Relaxed structures: Hf2S3Se

Biaxial strain was applied to Hf2S3Se in the (100) plane. Positive strain is tensile. Indices refer to the conventional cell of the ordered crystal (Pm). On the hexagonal axes of the simpler crystal in which S and Se aren't told apart, (100) is of the type {0001}. The atoms and the rest of the lattice relaxed, so that the only stress is the imposed one.

Hf2S3Se (Pm), relaxed in LDA (GPAW):
{"group": "Pm", "cell": {"a": 5.762, "b": 3.585, "c": 6.197, "beta": 90.1}, "sites": [["Hf", "1a", 0.9923, 0, 0.9977], ["Hf", "1b", 0.9951, 0.5, 0.5024], ["S", "1a", 0.2447, 0, 0.6668], ["S", "1a", 0.7483, 0, 0.3325], ["S", "1b", 0.7453, 0.5, 0.8336], ["Se", "1b", 0.2743, 0.5, 0.167]]}

Hf2S3Se (Pm), -0.75% biaxial strain in the (100) plane, relaxed in HSE06+D3 (VASP):
{"group": "Pm", "cell": {"a": 6.136, "b": 3.618, "c": 6.262, "beta": 90.13}, "sites": [["Hf", "1a", 0.993, 0, 0.9978], ["Hf", "1b", 0.9954, 0.5, 0.5022], ["S", "1a", 0.2286, 0, 0.6672], ["S", "1a", 0.7637, 0, 0.3323], ["S", "1b", 0.7611, 0.5, 0.8335], ["Se", "1b", 0.2581, 0.5, 0.1671]]}

Hf2S3Se (Pm), -0.75% biaxial strain in the (100) plane, relaxed in rVV10 (our DFT code):
{"group": "Pm", "cell": {"a": 5.988, "b": 3.673, "c": 6.353, "beta": 90.15}, "sites": [["Hf", "1a", 0.9911, 0, 0.9977], ["Hf", "1b", 0.9959, 0.5, 0.5022], ["S", "1a", 0.2384, 0, 0.6676], ["S", "1a", 0.7546, 0, 0.3327], ["S", "1b", 0.7509, 0.5, 0.8329], ["Se", "1b", 0.2691, 0.5, 0.1668]]}

Hf2S3Se (Pm), -0.75% biaxial strain in the (100) plane, relaxed in r2SCAN+D3(BJ) (our DFT code):
{"group": "Pm", "cell": {"a": 6.005, "b": 3.634, "c": 6.287, "beta": 90.13}, "sites": [["Hf", "1a", 0.9922, 0, 0.9978], ["Hf", "1b", 0.9958, 0.5, 0.5022], ["S", "1a", 0.2346, 0, 0.6674], ["S", "1a", 0.7585, 0, 0.3326], ["S", "1b", 0.7553, 0.5, 0.8332], ["Se", "1b", 0.2635, 0.5, 0.1669]]}

Hf2S3Se (Pm), -0.75% biaxial strain in the (100) plane, relaxed in LDA (GPAW):
{"group": "Pm", "cell": {"a": 5.778, "b": 3.558, "c": 6.151, "beta": 90.09}, "sites": [["Hf", "1a", 0.9923, 0, 0.9977], ["Hf", "1b", 0.9953, 0.5, 0.5023], ["S", "1a", 0.2462, 0, 0.6668], ["S", "1a", 0.7467, 0, 0.3326], ["S", "1b", 0.7439, 0.5, 0.8336], ["Se", "1b", 0.2756, 0.5, 0.1669]]}

Hf2S3Se (Pm), -0.75% biaxial strain in the (100) plane, relaxed in r2SCAN+D3(BJ)-ATM (our DFT code):
{"group": "Pm", "cell": {"a": 6.049, "b": 3.638, "c": 6.294, "beta": 90.13}, "sites": [["Hf", "1a", 0.9924, 0, 0.9978], ["Hf", "1b", 0.9957, 0.5, 0.5022], ["S", "1a", 0.2326, 0, 0.6673], ["S", "1a", 0.7603, 0, 0.3325], ["S", "1b", 0.7572, 0.5, 0.8333], ["Se", "1b", 0.2617, 0.5, 0.1669]]}

Hf2S3Se (Pm), -1.5% biaxial strain in the (100) plane, relaxed in HSE06+D3 (VASP):
{"group": "Pm", "cell": {"a": 6.152, "b": 3.591, "c": 6.215, "beta": 90.11}, "sites": [["Hf", "1a", 0.993, 0, 0.9979], ["Hf", "1b", 0.9956, 0.5, 0.5021], ["S", "1a", 0.23, 0, 0.6671], ["S", "1a", 0.7623, 0, 0.3324], ["S", "1b", 0.7598, 0.5, 0.8335], ["Se", "1b", 0.2593, 0.5, 0.167]]}

Hf2S3Se (Pm), -1.5% biaxial strain in the (100) plane, relaxed in rVV10 (our DFT code):
{"group": "Pm", "cell": {"a": 6.01, "b": 3.645, "c": 6.305, "beta": 90.14}, "sites": [["Hf", "1a", 0.9911, 0, 0.9978], ["Hf", "1b", 0.9961, 0.5, 0.5021], ["S", "1a", 0.2395, 0, 0.6676], ["S", "1a", 0.7534, 0, 0.3328], ["S", "1b", 0.7498, 0.5, 0.8329], ["Se", "1b", 0.2701, 0.5, 0.1668]]}

Hf2S3Se (Pm), -1.5% biaxial strain in the (100) plane, relaxed in r2SCAN+D3(BJ) (our DFT code):
{"group": "Pm", "cell": {"a": 6.024, "b": 3.606, "c": 6.239, "beta": 90.12}, "sites": [["Hf", "1a", 0.9923, 0, 0.9979], ["Hf", "1b", 0.996, 0.5, 0.5021], ["S", "1a", 0.2359, 0, 0.6674], ["S", "1a", 0.7572, 0, 0.3327], ["S", "1b", 0.7541, 0.5, 0.8331], ["Se", "1b", 0.2646, 0.5, 0.1668]]}

Hf2S3Se (Pm), -1.5% biaxial strain in the (100) plane, relaxed in LDA (GPAW):
{"group": "Pm", "cell": {"a": 5.793, "b": 3.531, "c": 6.104, "beta": 90.08}, "sites": [["Hf", "1a", 0.9923, 0, 0.9978], ["Hf", "1b", 0.9954, 0.5, 0.5022], ["S", "1a", 0.2477, 0, 0.6668], ["S", "1a", 0.7451, 0, 0.3328], ["S", "1b", 0.7424, 0.5, 0.8336], ["Se", "1b", 0.277, 0.5, 0.1669]]}

Hf2S3Se (Pm), -1.5% biaxial strain in the (100) plane, relaxed in r2SCAN+D3(BJ)-ATM (our DFT code):
{"group": "Pm", "cell": {"a": 6.068, "b": 3.61, "c": 6.246, "beta": 90.12}, "sites": [["Hf", "1a", 0.9924, 0, 0.9979], ["Hf", "1b", 0.9959, 0.5, 0.5021], ["S", "1a", 0.2339, 0, 0.6673], ["S", "1a", 0.759, 0, 0.3326], ["S", "1b", 0.7561, 0.5, 0.8332], ["Se", "1b", 0.2628, 0.5, 0.1669]]}

Hf2S3Se (Pm), -2.25% biaxial strain in the (100) plane, relaxed in HSE06+D3 (VASP):
{"group": "Pm", "cell": {"a": 6.167, "b": 3.564, "c": 6.167, "beta": 90.09}, "sites": [["Hf", "1a", 0.998, 0, 0.993], ["Hf", "1b", 0.502, 0.5, 0.9957], ["S", "1a", 0.3326, 0, 0.7608], ["S", "1a", 0.667, 0, 0.2314], ["S", "1b", 0.8335, 0.5, 0.7585], ["Se", "1b", 0.1669, 0.5, 0.2606]]}

Hf2S3Se (Pm), -2.25% biaxial strain in the (100) plane, relaxed in rVV10 (our DFT code):
{"group": "Pm", "cell": {"a": 6.032, "b": 3.617, "c": 6.257, "beta": 90.14}, "sites": [["Hf", "1a", 0.9911, 0, 0.998], ["Hf", "1b", 0.9962, 0.5, 0.502], ["S", "1a", 0.2406, 0, 0.6676], ["S", "1a", 0.7522, 0, 0.3329], ["S", "1b", 0.7488, 0.5, 0.8328], ["Se", "1b", 0.2711, 0.5, 0.1667]]}

Hf2S3Se (Pm), -2.25% biaxial strain in the (100) plane, relaxed in r2SCAN+D3(BJ) (our DFT code):
{"group": "Pm", "cell": {"a": 6.042, "b": 3.579, "c": 6.192, "beta": 90.11}, "sites": [["Hf", "1a", 0.9923, 0, 0.998], ["Hf", "1b", 0.9961, 0.5, 0.502], ["S", "1a", 0.2371, 0, 0.6673], ["S", "1a", 0.7558, 0, 0.3328], ["S", "1b", 0.7529, 0.5, 0.8331], ["Se", "1b", 0.2657, 0.5, 0.1668]]}

Hf2S3Se (Pm), -2.25% biaxial strain in the (100) plane, relaxed in LDA (GPAW):
{"group": "Pm", "cell": {"a": 5.807, "b": 3.505, "c": 6.058, "beta": 90.06}, "sites": [["Hf", "1a", 0.9924, 0, 0.9979], ["Hf", "1b", 0.9955, 0.5, 0.5021], ["S", "1a", 0.2492, 0, 0.6667], ["S", "1a", 0.7435, 0, 0.3329], ["S", "1b", 0.741, 0.5, 0.8336], ["Se", "1b", 0.2784, 0.5, 0.1668]]}

Hf2S3Se (Pm), -2.25% biaxial strain in the (100) plane, relaxed in r2SCAN+D3(BJ)-ATM (our DFT code):
{"group": "Pm", "cell": {"a": 6.086, "b": 3.583, "c": 6.199, "beta": 90.11}, "sites": [["Hf", "1a", 0.9925, 0, 0.998], ["Hf", "1b", 0.996, 0.5, 0.502], ["S", "1a", 0.2351, 0, 0.6673], ["S", "1a", 0.7577, 0, 0.3327], ["S", "1b", 0.7549, 0.5, 0.8332], ["Se", "1b", 0.2639, 0.5, 0.1668]]}

Hf2S3Se (Pm), -2.25% biaxial strain in the (100) plane, other dimensions held, relaxed in HSE06+D3 (VASP):
{"group": "Pm", "cell": {"a": 6.119, "b": 3.564, "c": 6.167, "beta": 90.1}, "sites": [["Hf", "1a", 0.9929, 0, 0.998], ["Hf", "1b", 0.9957, 0.5, 0.502], ["S", "1a", 0.2332, 0, 0.6671], ["S", "1a", 0.7592, 0, 0.3326], ["S", "1b", 0.7567, 0.5, 0.8334], ["Se", "1b", 0.2623, 0.5, 0.1669]]}

Hf2S3Se (Pm), -2.25% biaxial strain in the (100) plane, other dimensions held, relaxed in rVV10 (our DFT code):
{"group": "Pm", "cell": {"a": 5.965, "b": 3.617, "c": 6.257, "beta": 90.15}, "sites": [["Hf", "1a", 0.9909, 0, 0.9979], ["Hf", "1b", 0.9964, 0.5, 0.5021], ["S", "1a", 0.2432, 0, 0.6677], ["S", "1a", 0.7499, 0, 0.333], ["S", "1b", 0.7462, 0.5, 0.8326], ["Se", "1b", 0.2733, 0.5, 0.1667]]}

Hf2S3Se (Pm), -2.25% biaxial strain in the (100) plane, other dimensions held, relaxed in r2SCAN+D3(BJ) (our DFT code):
{"group": "Pm", "cell": {"a": 5.987, "b": 3.579, "c": 6.192, "beta": 90.12}, "sites": [["Hf", "1a", 0.9921, 0, 0.9979], ["Hf", "1b", 0.9962, 0.5, 0.5021], ["S", "1a", 0.2393, 0, 0.6675], ["S", "1a", 0.754, 0, 0.3329], ["S", "1b", 0.7508, 0.5, 0.8329], ["Se", "1b", 0.2676, 0.5, 0.1667]]}

Hf2S3Se (Pm), -2.25% biaxial strain in the (100) plane, other dimensions held, relaxed in LDA (GPAW):
{"group": "Pm", "cell": {"a": 5.762, "b": 3.505, "c": 6.058, "beta": 90.1}, "sites": [["Hf", "1a", 0.9923, 0, 0.9978], ["Hf", "1b", 0.9956, 0.5, 0.5021], ["S", "1a", 0.2512, 0, 0.6669], ["S", "1a", 0.7419, 0, 0.3329], ["S", "1b", 0.7391, 0.5, 0.8334], ["Se", "1b", 0.28, 0.5, 0.1669]]}

Hf2S3Se (Pm), -2.25% biaxial strain in the (100) plane, other dimensions held, relaxed in r2SCAN+D3(BJ)-ATM (our DFT code):
{"group": "Pm", "cell": {"a": 6.029, "b": 3.583, "c": 6.199, "beta": 90.14}, "sites": [["Hf", "1a", 0.9922, 0, 0.998], ["Hf", "1b", 0.9961, 0.5, 0.5021], ["S", "1a", 0.2373, 0, 0.6675], ["S", "1a", 0.7557, 0, 0.3327], ["S", "1b", 0.7527, 0.5, 0.8329], ["Se", "1b", 0.2659, 0.5, 0.1668]]}
